Relaxed structures: Si9C7

Hydrostatic pressure was applied to Si9C7. The atoms and the lattice relaxed at each pressure.

Si9C7 (R3m), unstable to distortion according to a learned potential, relaxed in r2SCAN+rVV10 (VASP):
{"group": "R3m", "cell": {"a": 2.822, "c": 79.458}, "sites": [["C", "3a", 0, 0, 0.0716], ["C", "3a", 0, 0, 0.1432], ["C", "3a", 0, 0, 0.2875], ["C", "3a", 0, 0, 0.3067], ["C", "3a", 0, 0, 0.4376], ["C", "3a", 0, 0, 0.7772], ["C", "3a", 0, 0, 0.9476], ["Si", "3a", 0, 0, 0.048], ["Si", "3a", 0, 0, 0.1668], ["Si", "3a", 0, 0, 0.4137], ["Si", "3a", 0, 0, 0.5325], ["Si", "3a", 0, 0, 0.5636], ["Si", "3a", 0, 0, 0.6498], ["Si", "3a", 0, 0, 0.6798], ["Si", "3a", 0, 0, 0.8011], ["Si", "3a", 0, 0, 0.9233]]}

Si9C7 (R3m), unstable to distortion according to a learned potential, relaxed in rev-vdW-DF2 (VASP):
{"group": "R3m", "cell": {"a": 2.826, "c": 81.121}, "sites": [["C", "3a", 0, 0, 0.0715], ["C", "3a", 0, 0, 0.1421], ["C", "3a", 0, 0, 0.2891], ["C", "3a", 0, 0, 0.308], ["C", "3a", 0, 0, 0.437], ["C", "3a", 0, 0, 0.7765], ["C", "3a", 0, 0, 0.9494], ["Si", "3a", 0, 0, 0.0482], ["Si", "3a", 0, 0, 0.1653], ["Si", "3a", 0, 0, 0.4135], ["Si", "3a", 0, 0, 0.5306], ["Si", "3a", 0, 0, 0.5613], ["Si", "3a", 0, 0, 0.6512], ["Si", "3a", 0, 0, 0.6807], ["Si", "3a", 0, 0, 0.8], ["Si", "3a", 0, 0, 0.9254]]}

Si9C7 (R3m), unstable to distortion according to a learned potential, relaxed in BEEF-vdW (VASP):
{"group": "R3m", "cell": {"a": 2.83, "c": 79.657}, "sites": [["C", "3a", 0, 0, 0.0525], ["C", "3a", 0, 0, 0.2227], ["C", "3a", 0, 0, 0.5623], ["C", "3a", 0, 0, 0.6934], ["C", "3a", 0, 0, 0.7126], ["C", "3a", 0, 0, 0.8566], ["C", "3a", 0, 0, 0.9284], ["Si", "3a", 0, 0, 0.0769], ["Si", "3a", 0, 0, 0.1987], ["Si", "3a", 0, 0, 0.32], ["Si", "3a", 0, 0, 0.3501], ["Si", "3a", 0, 0, 0.4368], ["Si", "3a", 0, 0, 0.4678], ["Si", "3a", 0, 0, 0.5863], ["Si", "3a", 0, 0, 0.8329], ["Si", "3a", 0, 0, 0.9521]]}

Si9C7 (R3m), at 0.5 GPa, relaxed in r2SCAN+rVV10 (VASP):
{"group": "R3m", "cell": {"a": 2.819, "c": 79.277}, "sites": [["C", "3a", 0, 0, 0.0524], ["C", "3a", 0, 0, 0.2228], ["C", "3a", 0, 0, 0.5624], ["C", "3a", 0, 0, 0.6932], ["C", "3a", 0, 0, 0.7125], ["C", "3a", 0, 0, 0.8567], ["C", "3a", 0, 0, 0.9285], ["Si", "3a", 0, 0, 0.0768], ["Si", "3a", 0, 0, 0.1989], ["Si", "3a", 0, 0, 0.3201], ["Si", "3a", 0, 0, 0.3502], ["Si", "3a", 0, 0, 0.4364], ["Si", "3a", 0, 0, 0.4675], ["Si", "3a", 0, 0, 0.5864], ["Si", "3a", 0, 0, 0.8331], ["Si", "3a", 0, 0, 0.9521]]}

Si9C7 (R3m), at 0.5 GPa, relaxed in rev-vdW-DF2 (VASP):
{"group": "R3m", "cell": {"a": 2.823, "c": 80.898}, "sites": [["C", "3a", 0, 0, 0.0714], ["C", "3a", 0, 0, 0.1422], ["C", "3a", 0, 0, 0.2891], ["C", "3a", 0, 0, 0.3079], ["C", "3a", 0, 0, 0.4371], ["C", "3a", 0, 0, 0.7766], ["C", "3a", 0, 0, 0.9493], ["Si", "3a", 0, 0, 0.0481], ["Si", "3a", 0, 0, 0.1655], ["Si", "3a", 0, 0, 0.4135], ["Si", "3a", 0, 0, 0.5306], ["Si", "3a", 0, 0, 0.5613], ["Si", "3a", 0, 0, 0.6512], ["Si", "3a", 0, 0, 0.6808], ["Si", "3a", 0, 0, 0.8001], ["Si", "3a", 0, 0, 0.9253]]}

Si9C7 (R3m), at 0.5 GPa, relaxed in BEEF-vdW (VASP):
{"group": "R3m", "cell": {"a": 2.826, "c": 79.488}, "sites": [["C", "3a", 0, 0, 0.0715], ["C", "3a", 0, 0, 0.1435], ["C", "3a", 0, 0, 0.2874], ["C", "3a", 0, 0, 0.3067], ["C", "3a", 0, 0, 0.4377], ["C", "3a", 0, 0, 0.7773], ["C", "3a", 0, 0, 0.9476], ["Si", "3a", 0, 0, 0.0478], ["Si", "3a", 0, 0, 0.1672], ["Si", "3a", 0, 0, 0.4137], ["Si", "3a", 0, 0, 0.5321], ["Si", "3a", 0, 0, 0.5631], ["Si", "3a", 0, 0, 0.65], ["Si", "3a", 0, 0, 0.6801], ["Si", "3a", 0, 0, 0.8013], ["Si", "3a", 0, 0, 0.9231]]}

Si9C7 (R3m), at 1 GPa, relaxed in r2SCAN+rVV10 (VASP):
{"group": "R3m", "cell": {"a": 2.816, "c": 79.118}, "sites": [["C", "3a", 0, 0, 0.0524], ["C", "3a", 0, 0, 0.2228], ["C", "3a", 0, 0, 0.5624], ["C", "3a", 0, 0, 0.6932], ["C", "3a", 0, 0, 0.7125], ["C", "3a", 0, 0, 0.8566], ["C", "3a", 0, 0, 0.9285], ["Si", "3a", 0, 0, 0.0768], ["Si", "3a", 0, 0, 0.1988], ["Si", "3a", 0, 0, 0.32], ["Si", "3a", 0, 0, 0.3501], ["Si", "3a", 0, 0, 0.4365], ["Si", "3a", 0, 0, 0.4676], ["Si", "3a", 0, 0, 0.5864], ["Si", "3a", 0, 0, 0.8329], ["Si", "3a", 0, 0, 0.9522]]}

Si9C7 (R3m), at 1 GPa, relaxed in rev-vdW-DF2 (VASP):
{"group": "R3m", "cell": {"a": 2.82, "c": 80.684}, "sites": [["C", "3a", 0, 0, 0.0508], ["C", "3a", 0, 0, 0.2234], ["C", "3a", 0, 0, 0.5629], ["C", "3a", 0, 0, 0.6921], ["C", "3a", 0, 0, 0.711], ["C", "3a", 0, 0, 0.8576], ["C", "3a", 0, 0, 0.9286], ["Si", "3a", 0, 0, 0.0749], ["Si", "3a", 0, 0, 0.1998], ["Si", "3a", 0, 0, 0.3192], ["Si", "3a", 0, 0, 0.3488], ["Si", "3a", 0, 0, 0.4387], ["Si", "3a", 0, 0, 0.4694], ["Si", "3a", 0, 0, 0.5865], ["Si", "3a", 0, 0, 0.8343], ["Si", "3a", 0, 0, 0.952]]}

Si9C7 (R3m), at 1 GPa, relaxed in BEEF-vdW (VASP):
{"group": "R3m", "cell": {"a": 2.822, "c": 79.334}, "sites": [["C", "3a", 0, 0, 0.0524], ["C", "3a", 0, 0, 0.2227], ["C", "3a", 0, 0, 0.5623], ["C", "3a", 0, 0, 0.6933], ["C", "3a", 0, 0, 0.7126], ["C", "3a", 0, 0, 0.8565], ["C", "3a", 0, 0, 0.9286], ["Si", "3a", 0, 0, 0.0769], ["Si", "3a", 0, 0, 0.1987], ["Si", "3a", 0, 0, 0.3198], ["Si", "3a", 0, 0, 0.3499], ["Si", "3a", 0, 0, 0.437], ["Si", "3a", 0, 0, 0.468], ["Si", "3a", 0, 0, 0.5864], ["Si", "3a", 0, 0, 0.8327], ["Si", "3a", 0, 0, 0.9523]]}

Si9C7 (R3m), at 2 GPa, relaxed in r2SCAN+rVV10 (VASP):
{"group": "R3m", "cell": {"a": 2.81, "c": 78.821}, "sites": [["C", "3a", 0, 0, 0.0524], ["C", "3a", 0, 0, 0.2227], ["C", "3a", 0, 0, 0.5624], ["C", "3a", 0, 0, 0.6931], ["C", "3a", 0, 0, 0.7125], ["C", "3a", 0, 0, 0.8565], ["C", "3a", 0, 0, 0.9287], ["Si", "3a", 0, 0, 0.0769], ["Si", "3a", 0, 0, 0.1987], ["Si", "3a", 0, 0, 0.3199], ["Si", "3a", 0, 0, 0.35], ["Si", "3a", 0, 0, 0.4367], ["Si", "3a", 0, 0, 0.4678], ["Si", "3a", 0, 0, 0.5865], ["Si", "3a", 0, 0, 0.8328], ["Si", "3a", 0, 0, 0.9524]]}

Si9C7 (R3m), at 2 GPa, relaxed in rev-vdW-DF2 (VASP):
{"group": "R3m", "cell": {"a": 2.814, "c": 80.23}, "sites": [["C", "3a", 0, 0, 0.051], ["C", "3a", 0, 0, 0.2233], ["C", "3a", 0, 0, 0.5628], ["C", "3a", 0, 0, 0.6922], ["C", "3a", 0, 0, 0.7113], ["C", "3a", 0, 0, 0.8574], ["C", "3a", 0, 0, 0.9287], ["Si", "3a", 0, 0, 0.0752], ["Si", "3a", 0, 0, 0.1996], ["Si", "3a", 0, 0, 0.3192], ["Si", "3a", 0, 0, 0.3489], ["Si", "3a", 0, 0, 0.4385], ["Si", "3a", 0, 0, 0.4692], ["Si", "3a", 0, 0, 0.5866], ["Si", "3a", 0, 0, 0.834], ["Si", "3a", 0, 0, 0.9522]]}

Si9C7 (R3m), at 2 GPa, relaxed in BEEF-vdW (VASP):
{"group": "R3m", "cell": {"a": 2.816, "c": 79.044}, "sites": [["C", "3a", 0, 0, 0.0524], ["C", "3a", 0, 0, 0.2227], ["C", "3a", 0, 0, 0.5624], ["C", "3a", 0, 0, 0.6932], ["C", "3a", 0, 0, 0.7125], ["C", "3a", 0, 0, 0.8563], ["C", "3a", 0, 0, 0.9287], ["Si", "3a", 0, 0, 0.077], ["Si", "3a", 0, 0, 0.1986], ["Si", "3a", 0, 0, 0.3197], ["Si", "3a", 0, 0, 0.3498], ["Si", "3a", 0, 0, 0.4371], ["Si", "3a", 0, 0, 0.4681], ["Si", "3a", 0, 0, 0.5864], ["Si", "3a", 0, 0, 0.8326], ["Si", "3a", 0, 0, 0.9525]]}
